Relaxed structures: InGaAl2N4

In InGaAl2N4, a fraction x of the Al atoms was replaced by B. Every composition used one cell of 8 atoms with 2 of these sites, and the atoms and the lattice relaxed.

InGaAlBN4 (Pm), unstable to distortion according to a learned potential, relaxed in PBE (VASP):
{"group": "Pm", "cell": {"a": 4.983, "b": 3.107, "c": 5.556, "beta": 90.69}, "sites": [["Al", "1b", 0.9912, 0.5, 0.8202], ["B", "1a", 0.5078, 0, 0.6518], ["Ga", "1a", 0.0033, 0, 0.3565], ["In", "1b", 0.4936, 0.5, 0.1573], ["N", "1a", 0.3889, 0, 0.4015], ["N", "1a", 0.8265, 0, 0.6752], ["N", "1b", 0.3804, 0.5, 0.7815], ["N", "1b", 0.9283, 0.5, 0.156]]}
